Crystal record: Ba2Au (Cmce)

The starting structure is a calculated one from the Alexandria database (agm003294952).

How was it computed?
The geometry is from r2SCAN (our DFT code, 500 eV cutoff) under symmetry constraints. Values from the hybrid HSE06 (our DFT code), PBEsol (our DFT code) and the machine-learned potential PET-MAD-S 1.6 follow a separate relaxation.

Computing times, on virtual CPUs of a shared AMD EPYC server
Method | k-points | One run
r2SCAN (our DFT code) | 10×10×3 | 73 s on 1 CPU
r2SCAN (GPAW) | 10×10×3 | not given
PBEsol (our DFT code) | 10×10×3 | 52 s on 1 CPU
v2-sregTM (VASP) | 10×10×3 | not given
TPSS (VASP) | 10×10×3 | not given
HSE06 (our DFT code) | 8×8×3 | 35 s on 8 CPUs
PET-MAD-S 1.6 | n/a | under 1 s on 1 CPU
One run is the wall time to compute the 6-atom cell from scratch, at fixed geometry with those k-points, plus any analysis of its bands, orbitals and charges, which differs between methods.

HSE06 tends to make a metal's bands too wide and its moments too large, so a GGA is often nearer to measurement. The density of states is a broadened average over interpolated bands, and can be 20% or more from the value at the Fermi level itself.

Where are the atoms?
The crystal is orthorhombic (Cmce). Its primitive cell in extended XYZ format, in Å:
6
Lattice="2.4102 -4.0705 0 2.4102 4.0705 0 0 0 15.489" pbc="T T T"
Ba 2.41 1.339 13.722
Ba 2.41 -1.339 1.767
Ba 2.41 2.732 5.977
Ba 2.41 -2.732 9.512
Au 2.41 0 7.744
Au 0 0 0

What does the calculation predict?
Formation energy (eV/atom): r2SCAN gives −0.553, HSE06 gives −0.491, PBEsol gives −0.468, PET-MAD-S 1.6 gives −0.544
Volume per atom (Å³): r2SCAN gives 50.65, HSE06 gives 51.93, PBEsol gives 47.39, PET-MAD-S 1.6 gives 47.74
Bulk modulus (GPa): PET-MAD-S 1.6 gives 15
Density of states at E_F (states/eV per atom): r2SCAN gives 0.89, HSE06 gives 0.85, PBEsol gives 0.84
Highest phonon at Γ (cm⁻¹): r2SCAN gives 86, HSE06 gives 83, PBEsol gives 91, PET-MAD-S 1.6 gives 95

It has no band gap in r2SCAN. It has none in HSE06 either.

What is known of its stability?
At 0 K, r2SCAN finds a vibration that is very soft or unstable, though local-orbital AM05 in the program SIESTA finds no imaginary vibration at the zone centre.